Relaxed structures: TiAl

Films of TiAl were cut with (0001) or (10-11) faces. Each has the bulk's composition, and bare surfaces. Indices refer to the conventional cell of the ordered crystal (R-3m). On the cubic axes of the simpler crystal in which Al and Ti aren't told apart, (0001) is of the type {111} and (10-11) is of the type {533}. The in-plane lattice was held at the bulk's, and all atoms relaxed.

TiAl (R-3m), relaxed in r2SCAN:
{"group": "R-3m", "cell": {"a": 2.915, "c": 27.447}, "sites": [["Al", "6c", 0, 0, 0.1249], ["Ti", "6c", 0, 0, 0.3741]]}

TiAl (R-3m), relaxed in PBEsol:
{"group": "R-3m", "cell": {"a": 2.894, "c": 27.364}, "sites": [["Al", "6c", 0, 0, 0.1245], ["Ti", "6c", 0, 0, 0.374]]}

TiAl (R-3m), relaxed in r2SCAN+D3(BJ)-ATM:
{"group": "R-3m", "cell": {"a": 2.9, "c": 27.35}, "sites": [["Al", "6c", 0, 0, 0.125], ["Ti", "6c", 0, 0, 0.3742]]}

The (0001) surface of TiAl (R-3m), 9.1 Å film, relaxed in r2SCAN:
4
Lattice="2.9149 0 0 -1.4575 2.5244 0 0 0 19.811" pbc="T T F"
Al 0 1.683 6.479
Ti 1.457 0.841 8.794
Ti 0 0 11.017
Al 0 1.683 13.332

The (0001) surface of TiAl (R-3m), 9.1 Å film, relaxed in PBEsol:
4
Lattice="2.8941 0 0 -1.4471 2.5064 0 0 0 19.811" pbc="T T F"
Al 0 1.671 6.497
Ti 1.447 0.835 8.807
Ti 0 0 11.004
Al 0 1.671 13.314

The (0001) surface of TiAl (R-3m), 9.1 Å film, relaxed in r2SCAN+D3(BJ)-ATM:
4
Lattice="2.9004 0 0 -1.4502 2.5119 0 0 0 19.811" pbc="T T F"
Al 0 1.675 6.484
Ti 1.45 0.837 8.797
Ti 0 0 11.014
Al 0 1.675 13.327

The (10-11) surface of TiAl (R-3m), 10.0 Å film, relaxed in r2SCAN:
16
Lattice="9.3037 -0.0067 0 -0.4546 2.8793 0 0 0 22.3592" pbc="T T F"
Al 3.394 0.536 6.87
Ti 0.863 1.612 7.232
Ti 7.648 2.683 7.736
Al 5.51 0.87 8.445
Al 2.983 1.946 9.19
Ti 0.908 0.143 9.561
Ti 7.688 1.214 10.15
Al 5.137 2.286 10.8
Al 2.808 0.443 11.559
Ti 0.256 1.516 12.21
Ti 7.037 2.586 12.798
Al 4.961 0.783 13.17
Al 2.435 1.86 13.914
Ti 0.296 0.047 14.623
Ti 7.082 1.118 15.127
Al 4.55 2.194 15.489

The (10-11) surface of TiAl (R-3m), 10.0 Å film, relaxed in PBEsol:
16
Lattice="9.2732 -0.001 0 -0.4513 2.8587 0 0 0 22.3592" pbc="T T F"
Al 3.32 0.524 6.857
Ti 0.809 1.593 7.317
Ti 7.598 2.664 7.787
Al 5.469 0.863 8.396
Al 2.95 1.931 9.201
Ti 0.889 0.14 9.622
Ti 7.658 1.209 10.136
Al 5.127 2.274 10.772
Al 2.793 0.441 11.588
Ti 0.262 1.506 12.223
Ti 7.03 2.575 12.737
Al 4.97 0.785 13.158
Al 2.451 1.852 13.963
Ti 0.322 0.051 14.572
Ti 7.111 1.123 15.042
Al 4.6 2.191 15.502

The (10-11) surface of TiAl (R-3m), 10.0 Å film, relaxed in r2SCAN+D3(BJ)-ATM:
16
Lattice="9.2684 -0.005 0 -0.4523 2.865 0 0 0 22.3592" pbc="T T F"
Al 3.393 0.536 6.872
Ti 0.86 1.604 7.237
Ti 7.614 2.67 7.741
Al 5.488 0.866 8.458
Al 2.971 1.937 9.191
Ti 0.902 0.142 9.568
Ti 7.655 1.209 10.158
Al 5.111 2.275 10.807
Al 2.803 0.443 11.552
Ti 0.26 1.509 12.201
Ti 7.012 2.575 12.792
Al 4.943 0.78 13.168
Al 2.426 1.851 13.902
Ti 0.301 0.047 14.618
Ti 7.054 1.114 15.122
Al 4.521 2.182 15.487
